Relaxed structures: Mg4Y5Ag

In Mg4Y5Ag, one Y atom in 20 (site 3 of 3) was replaced by La or Hf. All runs used one cell of 40 atoms, in which the atoms and the lattice relaxed.

La substituting for Y (site 3 of 3) in Mg4Y5Ag (P4/mmm), 1 in 20, relaxed in r2SCAN:
{"group": "I4mm", "cell": {"a": 7.562, "c": 37.804}, "sites": [["Ag", "8c", 0.2408, 0.2408, 0.7516], ["La", "2a", 0, 0, 0.2048], ["Mg", "8c", 0.247, 0.247, 0.651], ["Mg", "8c", 0.249, 0.249, 0.3482], ["Mg", "8c", 0.2497, 0.2497, 0.0507], ["Mg", "8c", 0.2499, 0.2499, 0.9487], ["Y", "2a", 0, 0, 0.1014], ["Y", "2a", 0, 0, 0.2964], ["Y", "2a", 0, 0, 0.3979], ["Y", "2a", 0, 0, 0.4994], ["Y", "2a", 0, 0, 0.6006], ["Y", "2a", 0, 0, 0.7035], ["Y", "2a", 0, 0, 0.7974], ["Y", "2a", 0, 0, 0.8977], ["Y", "2a", 0, 0, 0.9996], ["Y", "4b", 0, 0.5, 0.102], ["Y", "4b", 0, 0.5, 0.2041], ["Y", "4b", 0, 0.5, 0.2966], ["Y", "4b", 0, 0.5, 0.3979], ["Y", "4b", 0, 0.5, 0.4998]]}

La substituting for Y (site 3 of 3) in Mg4Y5Ag (P4/mmm), 1 in 20, relaxed in PBEsol:
{"group": "I4mm", "cell": {"a": 7.461, "c": 37.169}, "sites": [["Ag", "8c", 0.2395, 0.2395, 0.7515], ["La", "2a", 0, 0, 0.2053], ["Mg", "8c", 0.2485, 0.2485, 0.3482], ["Mg", "8c", 0.2487, 0.2487, 0.6512], ["Mg", "8c", 0.2498, 0.2498, 0.5507], ["Mg", "8c", 0.2498, 0.2498, 0.9486], ["Y", "2a", 0, 0, 0.1013], ["Y", "2a", 0, 0, 0.2962], ["Y", "2a", 0, 0, 0.3978], ["Y", "2a", 0, 0, 0.4993], ["Y", "2a", 0, 0, 0.6012], ["Y", "2a", 0, 0, 0.7032], ["Y", "2a", 0, 0, 0.7978], ["Y", "2a", 0, 0, 0.8976], ["Y", "2a", 0, 0, 0.9996], ["Y", "4b", 0, 0.5, 0.102], ["Y", "4b", 0, 0.5, 0.2041], ["Y", "4b", 0, 0.5, 0.2967], ["Y", "4b", 0, 0.5, 0.3978], ["Y", "4b", 0, 0.5, 0.4997]]}

Hf substituting for Y (site 3 of 3) in Mg4Y5Ag (P4/mmm), 1 in 20, relaxed in r2SCAN:
{"group": "I4mm", "cell": {"a": 7.504, "c": 37.666}, "sites": [["Ag", "8c", 0.2318, 0.2318, 0.2466], ["Hf", "2a", 0, 0, 0.203], ["Mg", "8c", 0.2431, 0.2431, 0.1546], ["Mg", "8c", 0.2478, 0.2478, 0.8472], ["Mg", "8c", 0.2484, 0.2484, 0.5523], ["Mg", "8c", 0.2497, 0.2497, 0.4488], ["Y", "2a", 0, 0, 0.001], ["Y", "2a", 0, 0, 0.1037], ["Y", "2a", 0, 0, 0.2955], ["Y", "2a", 0, 0, 0.3973], ["Y", "2a", 0, 0, 0.5005], ["Y", "2a", 0, 0, 0.6065], ["Y", "2a", 0, 0, 0.7045], ["Y", "2a", 0, 0, 0.794], ["Y", "2a", 0, 0, 0.8976], ["Y", "4b", 0, 0.5, 0.0004], ["Y", "4b", 0, 0.5, 0.1033], ["Y", "4b", 0, 0.5, 0.2036], ["Y", "4b", 0, 0.5, 0.295], ["Y", "4b", 0, 0.5, 0.3971]]}

Hf substituting for Y (site 3 of 3) in Mg4Y5Ag (P4/mmm), 1 in 20, relaxed in PBEsol:
{"group": "I4mm", "cell": {"a": 7.402, "c": 37.109}, "sites": [["Ag", "8c", 0.2322, 0.2322, 0.2468], ["Hf", "2a", 0, 0, 0.2025], ["Mg", "8c", 0.2446, 0.2446, 0.1545], ["Mg", "8c", 0.2475, 0.2475, 0.8471], ["Mg", "8c", 0.2489, 0.2489, 0.5524], ["Mg", "8c", 0.2498, 0.2498, 0.4488], ["Y", "2a", 0, 0, 0.0009], ["Y", "2a", 0, 0, 0.1042], ["Y", "2a", 0, 0, 0.2958], ["Y", "2a", 0, 0, 0.3971], ["Y", "2a", 0, 0, 0.5005], ["Y", "2a", 0, 0, 0.6063], ["Y", "2a", 0, 0, 0.7046], ["Y", "2a", 0, 0, 0.7938], ["Y", "2a", 0, 0, 0.8975], ["Y", "4b", 0, 0.5, 0.0004], ["Y", "4b", 0, 0.5, 0.1036], ["Y", "4b", 0, 0.5, 0.2034], ["Y", "4b", 0, 0.5, 0.295], ["Y", "4b", 0, 0.5, 0.3971]]}
